Relaxed structures: TaSn2Se6

In TaSn2Se6, one Sn atom in 8 was replaced by Sc, Sb or Bi. All runs used one cell of 36 atoms, in which the atoms and the lattice relaxed.

Sc substituting for Sn in TaSn2Se6 (P-3m1), 1 in 8, relaxed in PBE+D3(BJ) (VASP):
{"group": "P3m1", "cell": {"a": 7.386, "c": 18.185}, "sites": [["Sc", "1a", 0, 0, 0.3304], ["Se", "1b", "1/3", "2/3", 0.2392], ["Se", "1b", "1/3", "2/3", 0.5795], ["Se", "1b", "1/3", "2/3", 0.9147], ["Se", "1c", "2/3", "1/3", 0.0863], ["Se", "1c", "2/3", "1/3", 0.4202], ["Se", "1c", "2/3", "1/3", 0.7598], ["Se", "3d", 0.1654, 0.3309, 0.4202], ["Se", "3d", 0.1665, 0.3331, 0.7603], ["Se", "3d", 0.1666, 0.3331, 0.0866], ["Se", "3d", 0.3294, 0.1647, 0.2394], ["Se", "3d", 0.3331, 0.1665, 0.5793], ["Se", "3d", 0.3332, 0.1666, 0.9145], ["Sn", "1a", 0, 0, 0.6695], ["Sn", "3d", 0.0006, 0.5003, 0.6693], ["Sn", "3d", 0.5001, 0.0001, 0.3297], ["Ta", "1a", 0, 0, 0.0007], ["Ta", "3d", 0.5004, 0.0007, 0.0006]]}

Sb substituting for Sn in TaSn2Se6 (P-3m1), 1 in 8, relaxed in PBE+D3(BJ) (VASP):
{"group": "P3m1", "cell": {"a": 7.42, "c": 18.24}, "sites": [["Sb", "1a", 0, 0, 0.3302], ["Se", "1b", "1/3", "2/3", 0.2405], ["Se", "1b", "1/3", "2/3", 0.5805], ["Se", "1b", "1/3", "2/3", 0.9142], ["Se", "1c", "2/3", "1/3", 0.0844], ["Se", "1c", "2/3", "1/3", 0.4198], ["Se", "1c", "2/3", "1/3", 0.7603], ["Se", "3d", 0.1665, 0.3331, 0.7603], ["Se", "3d", 0.1668, 0.3336, 0.0847], ["Se", "3d", 0.1692, 0.3384, 0.4214], ["Se", "3d", 0.3331, 0.1665, 0.9144], ["Se", "3d", 0.3334, 0.1667, 0.5804], ["Se", "3d", 0.3385, 0.1692, 0.2389], ["Sn", "1a", 0, 0, 0.6702], ["Sn", "3d", 0, 0.5, 0.3302], ["Sn", "3d", 0.5, 0, 0.6704], ["Ta", "1a", 0, 0, 0.9996], ["Ta", "3d", 0.5, 0.0001, 0.9994]]}

Bi substituting for Sn in TaSn2Se6 (P-3m1), 1 in 8, relaxed in PBE+D3(BJ) (VASP):
{"group": "P3m1", "cell": {"a": 7.447, "c": 18.216}, "sites": [["Bi", "1a", 0, 0, 0.3309], ["Se", "1b", "1/3", "2/3", 0.2401], ["Se", "1b", "1/3", "2/3", 0.5814], ["Se", "1b", "1/3", "2/3", 0.9142], ["Se", "1c", "2/3", "1/3", 0.0836], ["Se", "1c", "2/3", "1/3", 0.4197], ["Se", "1c", "2/3", "1/3", 0.7604], ["Se", "3d", 0.1664, 0.3327, 0.7604], ["Se", "3d", 0.1669, 0.3337, 0.0845], ["Se", "3d", 0.1747, 0.3495, 0.423], ["Se", "3d", 0.3327, 0.1664, 0.9143], ["Se", "3d", 0.3337, 0.1668, 0.5807], ["Se", "3d", 0.3476, 0.1738, 0.2373], ["Sn", "1a", 0, 0, 0.6701], ["Sn", "3d", 0, 0.5, 0.33], ["Sn", "3d", 0.0001, 0.5, 0.6706], ["Ta", "1a", 0, 0, 0.9997], ["Ta", "3d", 0.5003, 0.0005, 0.9991]]}
